Monoclinic Ca8CuNi3 from first principles

Ca8CuNi3 was derived from Ca2Ni (Pnma) by replacing 25% of the Ni by Cu in an ordered pattern.

How was it computed?
We optimised the atoms and lattice with plane-wave r2SCAN in VASP, keeping the symmetry. We then ran BEEF-vdW (VASP) on the result. For comparison we relaxed it with PBEsol (VASP) and the machine-learned potential PET-OMat-S.

Computing times, on virtual CPUs of a shared Intel Xeon server
Method | k-points | One run
r2SCAN (VASP) | 5×8×2 | not given
r2SCAN (GPAW) | 5×8×2 | 18 min on 8 CPUs
PBEsol (VASP) | 5×8×2 | not given
BEEF-vdW (VASP) | 5×8×2 | not given
PET-OMat-S | n/a | under 1 s on 1 CPU
One run is the wall time to compute the 12-atom cell from scratch, at fixed geometry with those k-points, plus any analysis of its bands, orbitals and charges, which differs between methods.

The properties listed below are for a state with no moment on Ni. BEEF-vdW is a GGA with nonlocal correlation for dispersion forces, fitted with surface chemistry in mind. The density of states is a broadened average over interpolated bands, and can be 20% or more from the value at the Fermi level itself.

Where are the atoms?
The crystal is monoclinic (Pm). Its primitive cell in extended XYZ format, in Å:
12
Lattice="6.0139 0 0.0008 0 4.023 0 0.002 0 14.5773" pbc="T T T"
Ca 3.8 1.006 9.615
Ca 2.231 3.017 4.955
Ca 5.241 3.017 2.399
Ca 0.799 1.006 12.223
Ca 5.188 1.006 6.032
Ca 0.845 3.017 8.556
Ca 3.813 3.017 13.248
Ca 2.171 1.006 1.273
Cu 5.378 1.006 0.222
Ni 0.608 3.017 14.37
Ni 3.576 3.017 7.474
Ni 2.445 1.006 7.103

What does the calculation predict?
Property | r2SCAN | PBEsol | PET-OMat-S | BEEF-vdW
Formation energy (eV/atom) | −0.083 | −0.104 | −0.126 | n/a
Volume per atom (Å³) | 29.39 | 28.03 | 28.90 | n/a
Bulk modulus (GPa) | n/a | n/a | 25 | n/a
Density of states within 0.4 eV of E_F (states/eV per atom) | 0.74 | 0.77 | n/a | 0.80

It has no band gap in r2SCAN.

What is known of its stability?
At 0 K, PET-OMat-S finds no imaginary vibration in a supercell of 48 atoms.